Computed properties of NbAu (P21/m)

This crystal was derived from VAu (P21/m) by replacing V by Nb.

How was it computed?
We optimised the atoms and lattice with plane-wave r2SCAN in our DFT code, keeping the symmetry. For comparison we relaxed it with the hybrid HSE06 (our DFT code) and PBEsol (our DFT code).

Computing times, on virtual CPUs of a shared Intel Xeon server
Method | k-points | One run
r2SCAN (our DFT code) | 14×14×5 | 3.5 min on 1 CPU
r2SCAN (VASP) | 14×14×5 | not given
PBEsol (our DFT code) | 14×14×5 | 46 s on 1 CPU
r2SCAN+SOC (our DFT code) | 14×14×5 | 3.3 min on 2 CPUs
HSE12+SOC (our DFT code) | 11×11×4 | 3.8 min on 16 CPUs
HSE06 (our DFT code) | 11×11×4 | 2.4 min on 4 CPUs
RPA@r2SCAN (VASP) | n/a | not given
PBEsol+DMFT (w2dynamics) | 12×12×4 | not given
One run is the wall time to compute the 4-atom cell from scratch, at fixed geometry with those k-points, plus any analysis of its bands, orbitals and charges, which differs between methods. The RPA's time for a cell covers about twenty starts of its program, on the primitive cell and several k-meshes, which count as one run. DMFT's k-points and times are for primitive cells, which can have fewer atoms, and one run covers its bands and all the iterations of its loop.

To within 0.02 Å, the relaxed crystal has the higher symmetry P4/nmm. A machine-learned potential finds that this structure, once disturbed, distorts and gains at least 8 meV per atom. In a test of crystals so near a higher symmetry, about one in twenty had stopped over 1 meV per atom short of its minimum. The Fermi velocity is from interpolated bands, which at times puts it 10 to 20% too low. HSE06 tends to make a metal's bands too wide and its moments too large, so a GGA is often nearer to measurement. The density of states is a broadened average over interpolated bands, and can be 20% or more from the value at the Fermi level itself.

Where are the atoms?
The crystal is monoclinic (P21/m). Its primitive cell in JSON:
{"lattice_angstrom": [[2.8547, 0.0, 0.0716], [0.0, 2.8569, 0.0], [-0.2219, 0.0, 8.6674]], "species": ["Nb", "Nb", "Au", "Au"], "fractional": [[0.2492, 0.25, 0.1317], [0.7508, 0.75, 0.8683], [0.2503, 0.25, 0.6282], [0.7497, 0.75, 0.3718]]}

What is known of its stability?
At 0 K, r2SCAN finds no imaginary vibration at the zone centre, though PBEsol finds almost no stiffness against one strain. The RPA's numerical error is about 5 meV per atom in a crystal with a clear gap and 15 in one without, or at times three times that, so it doesn't resolve smaller differences. In RPA@r2SCAN (VASP), at the r2SCAN geometry, this crystal's formation energy from the elements is −0.113 eV/atom.

What does the calculation predict?
Property | r2SCAN | HSE06 | PBEsol
Formation energy (eV/atom) | −0.138 | −0.120 | −0.136
Volume per atom (Å³) | 17.68 | 17.56 | 17.18
Density of states at E_F (states/eV per atom) | 0.82 | 0.62 | 0.80
Highest phonon at Γ (cm⁻¹) | 236 | 247 | 237
Mean Fermi velocity (10⁵ m/s) | 5.0 | 5.2 | 5.1

It has no band gap in r2SCAN, and the states at the Fermi level are mainly Nb d. It has none in HSE12+SOC or HSE06 either. Dynamical mean-field theory (PBEsol+DMFT in w2dynamics; U = 3 eV and J = 0.48 eV on Nb d) describes the paramagnet at 600 K. Such results depend on U and J. The paramagnet is a Fermi liquid. It has a mass enhancement of 1.1 and no large unscreened d moment.